Relaxed structures: Pb5Sn3S4Se4

The amount of As in Pb5Sn3S4Se4 was varied, by putting it in place of one S atom (site 3 of 4) in cells of 32 and 16 atoms. In each cell the atoms and the lattice relaxed.

Pb5Sn3S4Se4 (Pmm2), relaxed in optPBE-vdW (VASP) (doubtful: the cell's symmetry or starting geometry may have kept it from a lower structure):
{"group": "Pmm2", "cell": {"a": 6.092, "b": 6.104, "c": 12.237}, "sites": [["Pb", "1a", 0, 0, 0.4993], ["Pb", "1b", 0, 0.5, 0.2395], ["Pb", "1b", 0, 0.5, 0.7533], ["Pb", "1c", 0.5, 0, 0.7497], ["Pb", "1d", 0.5, 0.5, 0.9914], ["S", "1a", 0, 0, 0.7622], ["S", "1b", 0, 0.5, 0.9963], ["S", "1c", 0.5, 0, 0.4911], ["S", "1d", 0.5, 0.5, 0.7538], ["Se", "1a", 0, 0, 0.2554], ["Se", "1b", 0, 0.5, 0.5], ["Se", "1c", 0.5, 0, 0.9949], ["Se", "1d", 0.5, 0.5, 0.2607], ["Sn", "1a", 0, 0, 0.9887], ["Sn", "1c", 0.5, 0, 0.2651], ["Sn", "1d", 0.5, 0.5, 0.4987]]}

Pb5Sn3S4Se4 (Pmm2), relaxed in r2SCAN+rVV10 (our DFT code) (doubtful: the cell's symmetry or starting geometry may have kept it from a lower structure):
{"group": "Pmm2", "cell": {"a": 5.985, "b": 5.997, "c": 12.061}, "sites": [["Pb", "1a", 0, 0, 0.4995], ["Pb", "1b", 0, 0.5, 0.2394], ["Pb", "1b", 0, 0.5, 0.7533], ["Pb", "1c", 0.5, 0, 0.7497], ["Pb", "1d", 0.5, 0.5, 0.9916], ["S", "1a", 0, 0, 0.7649], ["S", "1b", 0, 0.5, 0.9951], ["S", "1c", 0.5, 0, 0.4881], ["S", "1d", 0.5, 0.5, 0.7561], ["Se", "1a", 0, 0, 0.2576], ["Se", "1b", 0, 0.5, 0.4984], ["Se", "1c", 0.5, 0, 0.9924], ["Se", "1d", 0.5, 0.5, 0.2629], ["Sn", "1a", 0, 0, 0.9884], ["Sn", "1c", 0.5, 0, 0.2655], ["Sn", "1d", 0.5, 0.5, 0.4972]]}

Pb5Sn3S4Se4 (Pmm2), relaxed in HSE06 (our DFT code) (doubtful: the cell's symmetry or starting geometry may have kept it from a lower structure):
{"group": "Pmm2", "cell": {"a": 6.035, "b": 6.045, "c": 12.418}, "sites": [["Pb", "1a", 0, 0, 0.4935], ["Pb", "1b", 0, 0.5, 0.2508], ["Pb", "1b", 0, 0.5, 0.7632], ["Pb", "1c", 0.5, 0, 0.756], ["Pb", "1d", 0.5, 0.5, 0.9874], ["S", "1a", 0, 0, 0.7717], ["S", "1b", 0, 0.5, 0.9851], ["S", "1c", 0.5, 0, 0.4801], ["S", "1d", 0.5, 0.5, 0.7668], ["Se", "1a", 0, 0, 0.265], ["Se", "1b", 0, 0.5, 0.4871], ["Se", "1c", 0.5, 0, 0.9832], ["Se", "1d", 0.5, 0.5, 0.2687], ["Sn", "1a", 0, 0, 0.9824], ["Sn", "1c", 0.5, 0, 0.2706], ["Sn", "1d", 0.5, 0.5, 0.4887]]}

As substituting for S (site 3 of 4) in Pb5Sn3S4Se4 (Pmm2), 12.5% As, relaxed in r2SCAN (our DFT code) (doubtful: the cell's symmetry or starting geometry may have kept it from a lower structure):
32
Lattice="-6.0108 6.0056 0 -6.0108 -6.0056 0 6.0108 0 12.1574" pbc="T T T"
Pb -2.991 -3.003 0.059
Pb -3.02 3.003 0.059
Pb -6.011 -3.003 2.886
Pb -6.011 3.003 2.903
Se -3.01 -3.003 3.04
Se -3.001 3.003 3.04
Se -6.011 0.001 3.102
Se 0 -0.001 3.102
Sn -9.016 0 3.255
Sn -3.005 0 3.255
Se -6.011 -3.003 6.045
S -9.016 0 5.955
S -3.005 0 5.955
Pb -6.011 -0.002 6.069
Pb 0 0.002 6.069
Sn -3.002 -3.003 6.227
Se 0 -3.003 6.153
Sn -3.008 3.003 6.227
S -3.004 -3.003 8.933
S -3.007 3.003 8.933
Pb -3.005 0 9.14
Pb 3.005 0 9.14
Pb 0 -3.003 9.22
Pb 0 3.003 9.194
S -6.011 0 9.258
S 0 0 9.258
Sn -6.011 -0.061 11.985
Sn 0 0.061 11.985
S 0 -3.003 12.129
Se -3.005 0 12.065
Se 3.005 0 12.065
As 0 3.003 12.129

As substituting for S (site 3 of 4) in Pb5Sn3S4Se4 (Pmm2), 12.5% As, relaxed in PBEsol (our DFT code) (doubtful: the cell's symmetry or starting geometry may have kept it from a lower structure):
32
Lattice="-5.9324 5.937 0 -5.9324 -5.937 0 5.9324 0 11.9225" pbc="T T T"
Se -8.899 0 0.025
Se -2.966 0 0.025
Pb -5.932 -2.968 2.837
Pb -5.932 2.968 2.87
Se -2.97 -2.968 3.029
Se -5.932 0 2.977
Se 0 0 2.977
Se -2.963 2.968 3.029
Sn -8.899 0 3.091
Sn -2.966 0 3.091
Se -5.932 -2.968 5.917
S -8.899 0 5.911
S -2.966 0 5.911
Sn -2.966 -2.968 6.041
Se 0 -2.968 6.008
Pb -5.932 -0.001 6.01
Pb 0 0.001 6.01
Sn -2.967 2.968 6.041
S -2.962 -2.968 8.841
S -2.97 2.968 8.841
Pb -2.966 0 8.916
Pb 2.966 0 8.916
Pb 0 -2.968 9.033
S -5.932 0.001 9.017
S 0 -0.001 9.017
Pb 0 2.968 9.005
Sn 0 0.05 11.835
Sn 0 5.886 11.835
Pb -2.977 -2.968 11.877
S 0 -2.968 11.895
Pb -2.956 2.968 11.877
As 0 2.968 11.899

As substituting for S (site 3 of 4) in Pb5Sn3S4Se4 (Pmm2), 12.5% As, relaxed in optPBE-vdW (VASP) (doubtful: the cell's symmetry or starting geometry may have kept it from a lower structure):
32
Lattice="-6.0764 6.0762 0 -6.0764 -6.0762 0 6.0764 0 12.2354" pbc="T T T"
Pb -6.076 -3.038 2.911
Pb -6.076 3.038 2.938
Se -3.043 -3.038 3.087
Se -6.076 0 3.079
Se 0 0 3.079
Se -3.034 3.038 3.087
Sn -9.115 0 3.226
Sn -3.038 0 3.226
S -9.115 0 6.044
S -3.038 0 6.044
Se -6.076 -3.038 6.078
Pb -6.076 -0.001 6.146
Pb 0 0.001 6.146
Sn -3.037 -3.038 6.23
Se 0 -3.038 6.176
Sn -3.039 3.038 6.23
S -3.034 -3.038 9.058
S -3.042 3.038 9.058
Pb -3.038 0 9.176
Pb 3.038 0 9.176
Pb 0 3.038 9.241
Pb 0 -3.038 9.267
S -6.076 0.001 9.261
S 0 -0.001 9.261
Sn -6.076 -0.054 12.106
Sn 0 0.054 12.106
S 0 -3.038 12.204
Se -3.038 0 12.209
Se 3.038 0 12.209
Pb -3.026 3.038 12.222
As 0 3.038 12.209
Pb 3.026 3.038 12.222

As substituting for S (site 3 of 4) in Pb5Sn3S4Se4 (Pmm2), 12.5% As, relaxed in r2SCAN+rVV10 (our DFT code) (doubtful: the cell's symmetry or starting geometry may have kept it from a lower structure):
32
Lattice="-5.9678 5.9773 0 -5.9678 -5.9773 0 5.9678 0 12.0216" pbc="T T T"
Pb -8.94 2.989 0.006
Pb -2.996 2.989 0.006
Pb -5.968 -2.989 2.854
Pb -5.968 2.989 2.883
Se -2.988 -2.989 3.029
Se -5.968 0.001 3.029
Se 0 -0.001 3.029
Se -2.98 2.989 3.029
Sn -8.952 0 3.166
Sn -2.984 0 3.166
S -8.952 0 5.911
S -2.984 0 5.911
Se -5.968 -2.989 5.966
Pb -5.968 -0.001 6.041
Pb 0 0.001 6.041
Sn -2.982 -2.989 6.12
Se 0 -2.989 6.067
Sn -2.986 2.989 6.12
S -2.981 -2.989 8.875
S -2.987 2.989 8.875
Pb -2.984 0 9.018
Pb 2.984 0 9.018
Pb 0 -2.989 9.123
S -5.968 0 9.125
S 0 0 9.125
Pb 0 2.989 9.089
Sn 0 0.069 11.906
Sn 0 5.908 11.906
S 0 -2.989 11.993
Se -2.984 0 11.984
Se 2.984 0 11.984
As 0 2.989 11.994

As substituting for S (site 3 of 4) in Pb5Sn3S4Se4 (Pmm2), 12.5% As, relaxed in HSE06 (our DFT code) (doubtful: the cell's symmetry or starting geometry may have kept it from a lower structure):
32
Lattice="-6.0036 6.0054 0 -6.0036 -6.0054 0 6.0036 0 12.1343" pbc="T T T"
Pb -2.991 -3.003 0.05
Pb -3.013 3.003 0.05
Pb -6.004 -3.003 2.892
Pb -6.004 3.003 2.92
Se -3.006 -3.003 3.034
Se -2.997 3.003 3.034
Se -6.004 0.002 3.083
Se 0 -0.002 3.083
Sn -9.005 0 3.235
Sn -3.002 0 3.235
S -9.005 0 5.937
S -3.002 0 5.937
Se -6.004 -3.003 6.028
Pb -6.004 -0.002 6.027
Pb 0 0.002 6.027
Se 0 -3.003 6.139
Sn -3 -3.003 6.201
Sn -3.004 3.003 6.201
S -3 -3.003 8.935
S -3.004 3.003 8.935
Pb -3.002 0 9.121
Pb 3.002 0 9.121
Pb 0 -3.003 9.205
Pb 0 3.003 9.174
S -6.004 0.001 9.273
S 0 -0.001 9.273
Sn -6.004 -0.078 11.962
Sn 0 0.078 11.962
S 0 -3.003 12.112
Se -3.002 0 12.057
Se 3.002 0 12.057
As 0 3.003 12.115

As substituting for S (site 3 of 4) in Pb5Sn3S4Se4 (Pmm2), 25% As, relaxed in r2SCAN (our DFT code) (doubtful: the cell's symmetry or starting geometry may have kept it from a lower structure):
16
Lattice="6.0188 0 0 0 5.9797 0 0 0 12.3213" pbc="T T T"
Pb 3.009 2.99 0.136
Pb 0 2.99 2.979
Se 3.009 2.99 3.08
Se 0 0 3.213
Sn 3.009 0 3.361
S 3.009 0 6.006
Pb 0 0 6.127
Se 0 2.99 6.197
Sn 3.009 2.99 6.312
S 3.009 2.99 9.004
Pb 3.009 0 9.264
Pb 0 2.99 9.276
S 0 0 9.414
Sn 0 0 12.073
Se 3.009 0 12.147
As 0 2.99 12.303

As substituting for S (site 3 of 4) in Pb5Sn3S4Se4 (Pmm2), 25% As, relaxed in PBEsol (our DFT code) (doubtful: the cell's symmetry or starting geometry may have kept it from a lower structure):
16
Lattice="5.9384 0 0 0 5.9166 0 0 0 11.9828" pbc="T T T"
Pb 0 2.958 2.929
Se 0 0 2.996
Se 2.969 2.958 3.031
Sn 2.969 0 3.153
S 2.969 0 5.919
Pb 0 0 6.031
Se 0 2.958 5.988
Sn 2.969 2.958 6.071
S 2.969 2.958 8.876
Pb 2.969 0 8.978
Pb 0 2.958 9.016
S 0 0 9.065
Sn 0 0 11.87
Se 2.969 0 11.981
As 0 2.958 11.967
Pb 2.969 2.958 11.959

As substituting for S (site 3 of 4) in Pb5Sn3S4Se4 (Pmm2), 25% As, relaxed in optPBE-vdW (VASP) (doubtful: the cell's symmetry or starting geometry may have kept it from a lower structure):
16
Lattice="6.0897 0 0 0 6.057 0 0 0 12.3649" pbc="T T T"
Pb 3.045 3.028 0.067
Pb 0 3.028 3.017
Se 3.045 3.028 3.094
Se 0 0 3.16
Sn 3.045 0 3.335
S 3.045 0 6.067
Pb 0 0 6.169
Se 0 3.028 6.198
Sn 3.045 3.028 6.323
S 3.045 3.028 9.104
Pb 3.045 0 9.294
Pb 0 3.028 9.3
S 0 0 9.393
Sn 0 0 12.158
Se 3.045 0 12.26
As 0 3.028 12.345

As substituting for S (site 3 of 4) in Pb5Sn3S4Se4 (Pmm2), 25% As, relaxed in r2SCAN+rVV10 (our DFT code) (doubtful: the cell's symmetry or starting geometry may have kept it from a lower structure):
16
Lattice="5.9819 0 0 0 5.9499 0 0 0 12.1443" pbc="T T T"
Pb 2.991 2.975 0.073
Pb 0 2.975 2.955
Se 2.991 2.975 3.047
Se 0 0 3.111
Sn 2.991 0 3.261
S 2.991 0 5.943
Pb 0 0 6.067
Se 0 2.975 6.089
Sn 2.991 2.975 6.197
S 2.991 2.975 8.927
Pb 2.991 0 9.12
Pb 0 2.975 9.149
S 0 0 9.245
Sn 0 0 11.951
Se 2.991 0 12.036
As 0 2.975 12.128

As substituting for S (site 3 of 4) in Pb5Sn3S4Se4 (Pmm2), 25% As, relaxed in HSE06 (our DFT code) (doubtful: the cell's symmetry or starting geometry may have kept it from a lower structure):
16
Lattice="6.0068 0 0 0 5.97 0 0 0 12.3768" pbc="T T T"
Pb 3.003 2.985 0.181
Pb 0 2.985 3.011
Se 3.003 2.985 3.104
Se 0 0 3.229
Sn 3.003 0 3.41
S 3.003 0 6.023
Pb 0 0 6.138
Se 0 2.985 6.2
Sn 3.003 2.985 6.347
S 3.003 2.985 9.019
Pb 3.003 0 9.326
Pb 0 2.985 9.317
S 0 0 9.458
Sn 0 0 12.096
Se 3.003 0 12.188
As 0 2.985 12.342
